Computed properties of Pb2CdTe3 (P-3m1)

The starting structure is that of PbTe (Fm-3m), with 1/3 of the Pb replaced by Cd in one ordered arrangement.

Method
We optimised the atoms and lattice with plane-wave PBE in VASP, keeping the symmetry. We then ran the hybrid HSE06@PBE (GPAW) on the result. For comparison we relaxed it with the machine-learned potential MACE-MPA-0 and r2SCAN (VASP).

Computing times, on virtual CPUs of a shared server
Method | k-points | One run
PBE (VASP) | 7×7×3 | not given
r2SCAN (VASP) | 7×7×3 | not given
HSE06@PBE (GPAW) | 4×4×1 | 41 s on 2 CPUs
MACE-MPA-0 | n/a | under 1 s on 1 CPU
One run is the wall time to compute the 6-atom cell from scratch, at fixed geometry with those k-points, plus any analysis of its bands, orbitals and charges, which differs between methods.

Spin-orbit coupling is left out of the properties listed below, though the crystal holds Pb and Te.

Structure
{"space_group": "P-3m1 (No. 164)", "abc_angstrom": [4.546, 4.546, 11.094], "angles": [90, 90, 120], "sites": [["Cd", "1b", 0, 0, 0.5], ["Te", "1a", 0, 0, 0], ["Te", "2d", 0.3333, 0.6667, 0.3515], ["Pb", "2d", 0.6667, 0.3333, 0.1737]]}

Cd has 6 Te at 3.10 Å.

Properties
Property | PBE | HSE06@PBE | MACE-MPA-0 | r2SCAN
Band gap (eV) | 0.19 | 0.49 | n/a | 0.35
Formation energy (eV/atom) | −0.361 | n/a | −0.391 | n/a
Volume per atom (Å³) | 33.09 | n/a | 33.02 | 32.54
Bulk modulus (GPa) | 41 | n/a | 41 | 46
Shear modulus (GPa) | 16 | n/a | 16 | 18
Debye temperature from elasticity (K) | 151 | n/a | 148 | 160
Highest TO phonon at Γ (cm⁻¹) | 113 | n/a | 125 | n/a

Stability
At 0 K, PBE finds no imaginary vibration at the zone centre.